Relaxed structures: SnGe3Se3Te

Biaxial strain was applied to SnGe3Se3Te in the (100) plane. Positive strain is tensile. Indices refer to the conventional cell of the ordered crystal (Amm2). The atoms and the rest of the lattice relaxed, so that the only stress is the imposed one.

SnGe3Se3Te (Amm2), unstable to distortion according to a learned potential, relaxed in PBEsol (GPAW):
{"group": "Amm2", "cell": {"a": 4.056, "b": 8.124, "c": 11.664}, "sites": [["Ge", "2b", 0.5, 0, 0.4957], ["Ge", "4d", 0, 0.2389, 0.2658], ["Se", "2b", 0.5, 0, 0.2504], ["Se", "4d", 0, 0.2374, 0.4879], ["Sn", "2b", 0.5, 0, 0.0081], ["Te", "2b", 0.5, 0, 0.7384]]}

SnGe3Se3Te (Amm2), unstable to distortion according to a learned potential, relaxed in r2SCAN (VASP):
{"group": "Amm2", "cell": {"a": 4.114, "b": 8.237, "c": 11.907}, "sites": [["Ge", "2b", 0.5, 0, 0.5012], ["Ge", "4d", 0, 0.2387, 0.2691], ["Se", "2b", 0.5, 0, 0.2461], ["Se", "4d", 0, 0.2381, 0.4832], ["Sn", "2b", 0.5, 0, 0.0115], ["Te", "2b", 0.5, 0, 0.7367]]}

SnGe3Se3Te (Amm2), unstable to distortion according to a learned potential, relaxed in LDA (VASP):
{"group": "Amm2", "cell": {"a": 4.037, "b": 8.085, "c": 11.597}, "sites": [["Ge", "2b", 0.5, 0, 0.4957], ["Ge", "4d", 0, 0.2386, 0.2651], ["Se", "2b", 0.5, 0, 0.2505], ["Se", "4d", 0, 0.2378, 0.4884], ["Sn", "2b", 0.5, 0, 0.0082], ["Te", "2b", 0.5, 0, 0.7386]]}

SnGe3Se3Te (Amm2), -1% biaxial strain in the (100) plane, relaxed in HSE06 (VASP):
{"group": "Amm2", "cell": {"a": 4.126, "b": 8.136, "c": 11.743}, "sites": [["Ge", "2b", 0.5, 0, 0.4984], ["Ge", "4d", 0, 0.2388, 0.2677], ["Se", "2b", 0.5, 0, 0.2483], ["Se", "4d", 0, 0.2378, 0.485], ["Sn", "2b", 0.5, 0, 0.0103], ["Te", "2b", 0.5, 0, 0.7375]]}

SnGe3Se3Te (Amm2), -1% biaxial strain in the (100) plane, relaxed in PBEsol (GPAW):
{"group": "Amm2", "cell": {"a": 4.079, "b": 8.043, "c": 11.548}, "sites": [["Ge", "2b", 0.5, 0, 0.4949], ["Ge", "4d", 0, 0.2389, 0.2646], ["Se", "2b", 0.5, 0, 0.2511], ["Se", "4d", 0, 0.2375, 0.4891], ["Sn", "2b", 0.5, 0, 0.0078], ["Te", "2b", 0.5, 0, 0.7389]]}

SnGe3Se3Te (Amm2), -1% biaxial strain in the (100) plane, relaxed in r2SCAN (VASP):
{"group": "Amm2", "cell": {"a": 4.137, "b": 8.152, "c": 11.789}, "sites": [["Ge", "2b", 0.5, 0, 0.4998], ["Ge", "4d", 0, 0.2389, 0.2681], ["Se", "2b", 0.5, 0, 0.2472], ["Se", "4d", 0, 0.2382, 0.4843], ["Sn", "2b", 0.5, 0, 0.0109], ["Te", "2b", 0.5, 0, 0.7372]]}

SnGe3Se3Te (Amm2), -1% biaxial strain in the (100) plane, relaxed in LDA (VASP):
{"group": "Amm2", "cell": {"a": 4.061, "b": 8.004, "c": 11.48}, "sites": [["Ge", "2b", 0.5, 0, 0.4949], ["Ge", "4d", 0, 0.2386, 0.2638], ["Se", "2b", 0.5, 0, 0.2512], ["Se", "4d", 0, 0.2379, 0.4896], ["Sn", "2b", 0.5, 0, 0.0078], ["Te", "2b", 0.5, 0, 0.7391]]}

SnGe3Se3Te (Amm2), +1% biaxial strain in the (100) plane, relaxed in HSE06 (VASP):
{"group": "Amm2", "cell": {"a": 4.084, "b": 8.301, "c": 11.98}, "sites": [["Ge", "2b", 0.5, 0, 0.501], ["Ge", "4d", 0, 0.2385, 0.2695], ["Se", "2b", 0.5, 0, 0.2464], ["Se", "4d", 0, 0.2377, 0.4828], ["Sn", "2b", 0.5, 0, 0.0113], ["Te", "2b", 0.5, 0, 0.7366]]}

SnGe3Se3Te (Amm2), +1% biaxial strain in the (100) plane, relaxed in PBEsol (GPAW):
{"group": "Amm2", "cell": {"a": 4.033, "b": 8.205, "c": 11.781}, "sites": [["Ge", "2b", 0.5, 0, 0.4967], ["Ge", "4d", 0, 0.2387, 0.2669], ["Se", "2b", 0.5, 0, 0.2497], ["Se", "4d", 0, 0.2374, 0.4866], ["Sn", "2b", 0.5, 0, 0.0086], ["Te", "2b", 0.5, 0, 0.7379]]}

SnGe3Se3Te (Amm2), +1% biaxial strain in the (100) plane, relaxed in r2SCAN (VASP):
{"group": "Amm2", "cell": {"a": 4.094, "b": 8.317, "c": 12.027}, "sites": [["Ge", "2b", 0.5, 0, 0.5026], ["Ge", "4d", 0, 0.2384, 0.27], ["Se", "2b", 0.5, 0, 0.245], ["Se", "4d", 0, 0.238, 0.4822], ["Sn", "2b", 0.5, 0, 0.012], ["Te", "2b", 0.5, 0, 0.7361]]}

SnGe3Se3Te (Amm2), +1% biaxial strain in the (100) plane, relaxed in LDA (VASP):
{"group": "Amm2", "cell": {"a": 4.013, "b": 8.166, "c": 11.712}, "sites": [["Ge", "2b", 0.5, 0, 0.4966], ["Ge", "4d", 0, 0.2385, 0.2663], ["Se", "2b", 0.5, 0, 0.2497], ["Se", "4d", 0, 0.2378, 0.4871], ["Sn", "2b", 0.5, 0, 0.0086], ["Te", "2b", 0.5, 0, 0.7381]]}

SnGe3Se3Te (Amm2), +2% biaxial strain in the (100) plane, relaxed in HSE06 (VASP):
{"group": "Amm2", "cell": {"a": 4.063, "b": 8.383, "c": 12.099}, "sites": [["Ge", "2b", 0.5, 0, 0.5025], ["Ge", "4d", 0, 0.2383, 0.2705], ["Se", "2b", 0.5, 0, 0.2451], ["Se", "4d", 0, 0.2376, 0.4817], ["Sn", "2b", 0.5, 0, 0.0121], ["Te", "2b", 0.5, 0, 0.7359]]}

SnGe3Se3Te (Amm2), +2% biaxial strain in the (100) plane, relaxed in PBEsol (GPAW):
{"group": "Amm2", "cell": {"a": 4.01, "b": 8.286, "c": 11.897}, "sites": [["Ge", "2b", 0.5, 0, 0.498], ["Ge", "4d", 0, 0.2386, 0.268], ["Se", "2b", 0.5, 0, 0.2488], ["Se", "4d", 0, 0.2373, 0.4853], ["Sn", "2b", 0.5, 0, 0.0092], ["Te", "2b", 0.5, 0, 0.7374]]}

SnGe3Se3Te (Amm2), +2% biaxial strain in the (100) plane, relaxed in r2SCAN (VASP):
{"group": "Amm2", "cell": {"a": 4.073, "b": 8.399, "c": 12.146}, "sites": [["Ge", "2b", 0.5, 0, 0.5043], ["Ge", "4d", 0, 0.2381, 0.2708], ["Se", "2b", 0.5, 0, 0.2437], ["Se", "4d", 0, 0.2378, 0.481], ["Sn", "2b", 0.5, 0, 0.0128], ["Te", "2b", 0.5, 0, 0.7356]]}

SnGe3Se3Te (Amm2), +2% biaxial strain in the (100) plane, relaxed in LDA (VASP):
{"group": "Amm2", "cell": {"a": 3.99, "b": 8.247, "c": 11.828}, "sites": [["Ge", "2b", 0.5, 0, 0.4978], ["Ge", "4d", 0, 0.2383, 0.2674], ["Se", "2b", 0.5, 0, 0.2488], ["Se", "4d", 0, 0.2377, 0.4858], ["Sn", "2b", 0.5, 0, 0.0091], ["Te", "2b", 0.5, 0, 0.7377]]}

SnGe3Se3Te (Amm2), +2% biaxial strain in the (100) plane, other dimensions held, relaxed in HSE06 (VASP):
{"group": "Amm2", "cell": {"a": 4.105, "b": 8.383, "c": 12.099}, "sites": [["Ge", "2b", 0.5, 0, 0.5025], ["Ge", "4d", 0, 0.2384, 0.2706], ["Se", "2b", 0.5, 0, 0.2449], ["Se", "4d", 0, 0.2377, 0.4816], ["Sn", "2b", 0.5, 0, 0.0124], ["Te", "2b", 0.5, 0, 0.7358]]}

SnGe3Se3Te (Amm2), +2% biaxial strain in the (100) plane, other dimensions held, relaxed in PBEsol (GPAW):
{"group": "Amm2", "cell": {"a": 4.056, "b": 8.286, "c": 11.897}, "sites": [["Ge", "2b", 0.5, 0, 0.498], ["Ge", "4d", 0, 0.2386, 0.2681], ["Se", "2b", 0.5, 0, 0.2486], ["Se", "4d", 0, 0.2374, 0.4852], ["Sn", "2b", 0.5, 0, 0.0095], ["Te", "2b", 0.5, 0, 0.7374]]}

SnGe3Se3Te (Amm2), +2% biaxial strain in the (100) plane, other dimensions held, relaxed in r2SCAN (VASP):
{"group": "Amm2", "cell": {"a": 4.115, "b": 8.399, "c": 12.146}, "sites": [["Ge", "2b", 0.5, 0, 0.5044], ["Ge", "4d", 0, 0.2383, 0.2709], ["Se", "2b", 0.5, 0, 0.2435], ["Se", "4d", 0, 0.238, 0.4809], ["Sn", "2b", 0.5, 0, 0.0131], ["Te", "2b", 0.5, 0, 0.7355]]}

SnGe3Se3Te (Amm2), +2% biaxial strain in the (100) plane, other dimensions held, relaxed in LDA (VASP):
{"group": "Amm2", "cell": {"a": 4.037, "b": 8.247, "c": 11.828}, "sites": [["Ge", "2b", 0.5, 0, 0.4978], ["Ge", "4d", 0, 0.2384, 0.2676], ["Se", "2b", 0.5, 0, 0.2487], ["Se", "4d", 0, 0.2378, 0.4857], ["Sn", "2b", 0.5, 0, 0.0093], ["Te", "2b", 0.5, 0, 0.7376]]}
